Relaxed structures: K2MgGeS4

In K2MgGeS4, every K atom was replaced by Na, Rb, Ag or Cs. Each began in the structure of K2MgGeS4, and the atoms and the lattice relaxed within its symmetry.

K2MgGeS4 (I-42m), relaxed in PBEsol (VASP):
{"group": "I-42m", "cell": {"a": 7.633, "c": 6.377}, "sites": [["Ge", "2b", 0, 0, 0.5], ["K", "4c", 0, 0.5, 0], ["Mg", "2a", 0, 0, 0], ["S", "8i", 0.161, 0.161, 0.7218]]}

K2MgGeS4 (I-42m), relaxed in PBEsol+D3 (GPAW):
{"group": "I-42m", "cell": {"a": 7.543, "c": 6.329}, "sites": [["Ge", "2b", 0, 0, 0.5], ["K", "4c", 0, 0.5, 0], ["Mg", "2a", 0, 0, 0], ["S", "8i", 0.1634, 0.1634, 0.7232]]}

K2MgGeS4 (I-42m), relaxed in B1WC (VASP):
{"group": "I-42m", "cell": {"a": 7.632, "c": 6.362}, "sites": [["Ge", "2b", 0, 0, 0.5], ["K", "4c", 0, 0.5, 0], ["Mg", "2a", 0, 0, 0], ["S", "8i", 0.1599, 0.1599, 0.7211]]}

K2MgGeS4 (I-42m), relaxed in BLYP+D3 (SIESTA):
{"group": "I-42m", "cell": {"a": 7.884, "c": 6.498}, "sites": [["Ge", "2b", 0, 0, 0.5], ["K", "4c", 0, 0.5, 0], ["Mg", "2a", 0, 0, 0], ["S", "8i", 0.1594, 0.1594, 0.7266]]}

Na2MgGeS4 (I-42m), relaxed in PBEsol+D3 (GPAW):
{"group": "I-42m", "cell": {"a": 7.089, "c": 6.253}, "sites": [["Ge", "2b", 0, 0, 0.5], ["Mg", "2a", 0, 0, 0], ["Na", "4c", 0, 0.5, 0], ["S", "8i", 0.1752, 0.1752, 0.721]]}

Na2MgGeS4 (I-42m), relaxed in B1WC (VASP):
{"group": "I-42m", "cell": {"a": 7.148, "c": 6.272}, "sites": [["Ge", "2b", 0, 0, 0.5], ["Mg", "2a", 0, 0, 0], ["Na", "4c", 0, 0.5, 0], ["S", "8i", 0.1722, 0.1722, 0.7192]]}

Na2MgGeS4 (I-42m), relaxed in HSE06 (VASP):
{"group": "I-42m", "cell": {"a": 7.255, "c": 6.312}, "sites": [["Ge", "2b", 0, 0, 0.5], ["Mg", "2a", 0, 0, 0], ["Na", "4c", 0, 0.5, 0], ["S", "8i", 0.1694, 0.1694, 0.7193]]}

Rb2MgGeS4 (I-42m), relaxed in PBEsol+D3 (GPAW):
{"group": "I-42m", "cell": {"a": 7.808, "c": 6.405}, "sites": [["Ge", "2b", 0, 0, 0.5], ["Mg", "2a", 0, 0, 0], ["Rb", "4c", 0, 0.5, 0], ["S", "8i", 0.1569, 0.1569, 0.7232]]}

Rb2MgGeS4 (I-42m), relaxed in B1WC (VASP):
{"group": "I-42m", "cell": {"a": 7.883, "c": 6.439}, "sites": [["Ge", "2b", 0, 0, 0.5], ["Mg", "2a", 0, 0, 0], ["Rb", "4c", 0, 0.5, 0], ["S", "8i", 0.1539, 0.1539, 0.7212]]}

Rb2MgGeS4 (I-42m), relaxed in HSE06 (VASP):
{"group": "I-42m", "cell": {"a": 8.064, "c": 6.496}, "sites": [["Ge", "2b", 0, 0, 0.5], ["Mg", "2a", 0, 0, 0], ["Rb", "4c", 0, 0.5, 0], ["S", "8i", 0.1502, 0.1502, 0.7209]]}

Ag2MgGeS4 (I-42m), unstable to distortion according to a learned potential, relaxed in PBEsol (VASP):
{"group": "I-42m", "cell": {"a": 6.902, "c": 6.221}, "sites": [["Ag", "4c", 0, 0.5, 0], ["Ge", "2b", 0, 0, 0.5], ["Mg", "2a", 0, 0, 0], ["S", "8i", 0.1819, 0.1819, 0.7147]]}

Ag2MgGeS4 (I-42m), unstable to distortion according to a learned potential, relaxed in PBEsol+D3 (GPAW):
{"group": "I-42m", "cell": {"a": 6.853, "c": 6.198}, "sites": [["Ag", "4c", 0, 0.5, 0], ["Ge", "2b", 0, 0, 0.5], ["Mg", "2a", 0, 0, 0], ["S", "8i", 0.1832, 0.1832, 0.7159]]}

Ag2MgGeS4 (I-42m), unstable to distortion according to a learned potential, relaxed in B1WC (VASP):
{"group": "I-42m", "cell": {"a": 6.926, "c": 6.21}, "sites": [["Ag", "4c", 0, 0.5, 0], ["Ge", "2b", 0, 0, 0.5], ["Mg", "2a", 0, 0, 0], ["S", "8i", 0.1796, 0.1796, 0.7146]]}

Ag2MgGeS4 (I-42m), unstable to distortion according to a learned potential, relaxed in HSE06 (VASP):
{"group": "I-42m", "cell": {"a": 7.105, "c": 6.244}, "sites": [["Ag", "4c", 0, 0.5, 0], ["Ge", "2b", 0, 0, 0.5], ["Mg", "2a", 0, 0, 0], ["S", "8i", 0.1745, 0.1745, 0.7159]]}

Cs2MgGeS4 (I-42m), relaxed in PBEsol+D3 (GPAW):
{"group": "I-42m", "cell": {"a": 8.118, "c": 6.592}, "sites": [["Cs", "4c", 0, 0.5, 0], ["Ge", "2b", 0, 0, 0.5], ["Mg", "2a", 0, 0, 0], ["S", "8i", 0.1489, 0.1489, 0.7224]]}

Cs2MgGeS4 (I-42m), relaxed in r2SCAN (GPAW):
{"group": "I-42m", "cell": {"a": 8.347, "c": 6.688}, "sites": [["Cs", "4c", 0, 0.5, 0], ["Ge", "2b", 0, 0, 0.5], ["Mg", "2a", 0, 0, 0], ["S", "8i", 0.1441, 0.1441, 0.7207]]}

Cs2MgGeS4 (I-42m), relaxed in B1WC (VASP):
{"group": "I-42m", "cell": {"a": 8.183, "c": 6.62}, "sites": [["Cs", "4c", 0, 0.5, 0], ["Ge", "2b", 0, 0, 0.5], ["Mg", "2a", 0, 0, 0], ["S", "8i", 0.1464, 0.1464, 0.7205]]}

Cs2MgGeS4 (I-42m), relaxed in HSE06 (VASP):
{"group": "I-42m", "cell": {"a": 8.385, "c": 6.681}, "sites": [["Cs", "4c", 0, 0.5, 0], ["Ge", "2b", 0, 0, 0.5], ["Mg", "2a", 0, 0, 0], ["S", "8i", 0.1427, 0.1427, 0.7201]]}

Cs2MgGeS4 (I-42m), relaxed in BLYP+D3 (SIESTA):
{"group": "I-42m", "cell": {"a": 8.556, "c": 6.772}, "sites": [["Cs", "4c", 0, 0.5, 0], ["Ge", "2b", 0, 0, 0.5], ["Mg", "2a", 0, 0, 0], ["S", "8i", 0.1448, 0.1448, 0.7257]]}

Ag2MgGeS4 (I-42m), held on the lattice of K2MgGeS4, relaxed in PBEsol (VASP):
{"group": "I-42m", "cell": {"a": 7.633, "c": 6.377}, "sites": [["Ag", "4c", 0, 0.5, 0], ["Ge", "2b", 0, 0, 0.5], ["Mg", "2a", 0, 0, 0], ["S", "8i", 0.1657, 0.1657, 0.7139]]}

Ag2MgGeS4 (I-42m), held on the lattice of K2MgGeS4, relaxed in PBEsol+D3 (GPAW):
{"group": "I-42m", "cell": {"a": 7.543, "c": 6.328}, "sites": [["Ag", "4c", 0, 0.5, 0], ["Ge", "2b", 0, 0, 0.5], ["Mg", "2a", 0, 0, 0], ["S", "8i", 0.168, 0.168, 0.7155]]}

Ag2MgGeS4 (I-42m), held on the lattice of K2MgGeS4, relaxed in B1WC (VASP):
{"group": "I-42m", "cell": {"a": 7.632, "c": 6.362}, "sites": [["Ag", "4c", 0, 0.5, 0], ["Ge", "2b", 0, 0, 0.5], ["Mg", "2a", 0, 0, 0], ["S", "8i", 0.1642, 0.1642, 0.7137]]}

Ag2MgGeS4 (I-42m), held on the lattice of K2MgGeS4, relaxed in HSE06 (VASP):
{"group": "I-42m", "cell": {"a": 7.79, "c": 6.412}, "sites": [["Ag", "4c", 0, 0.5, 0], ["Ge", "2b", 0, 0, 0.5], ["Mg", "2a", 0, 0, 0], ["S", "8i", 0.1598, 0.1598, 0.7151]]}
